Relaxed structures: MnCoNi2

A uniaxial stress strained MnCoNi2 along [100]. Positive strain is tensile. Indices refer to the conventional cell of the ordered crystal (Pmmm). On the tetragonal axes of the simpler crystal in which Mn and Co aren't told apart, [100] is of the type <100>. The atoms and the rest of the lattice relaxed, so that the only stress is the imposed one.

MnCoNi2 (Pmmm), -0.8% uniaxial strain along [100], spin-polarized, relaxed in PBEsol (VASP):
{"group": "Pmmm", "cell": {"a": 2.442, "b": 3.521, "c": 4.937}, "sites": [["Co", "1c", 0, 0, 0.5], ["Mn", "1a", 0, 0, 0], ["Ni", "2t", 0.5, 0.5, 0.2554]]}

MnCoNi2 (Pmmm), -1.6% uniaxial strain along [100], spin-polarized, relaxed in PBEsol (VASP):
{"group": "Pmmm", "cell": {"a": 2.422, "b": 3.536, "c": 4.934}, "sites": [["Co", "1c", 0, 0, 0.5], ["Mn", "1a", 0, 0, 0], ["Ni", "2t", 0.5, 0.5, 0.2553]]}

MnCoNi2 (Pmmm), -2.4% uniaxial strain along [100], other dimensions held, spin-polarized, relaxed in PBEsol (VASP):
{"group": "Pmmm", "cell": {"a": 2.402, "b": 3.505, "c": 4.941}, "sites": [["Co", "1c", 0, 0, 0.5], ["Mn", "1a", 0, 0, 0], ["Ni", "2t", 0.5, 0.5, 0.2552]]}
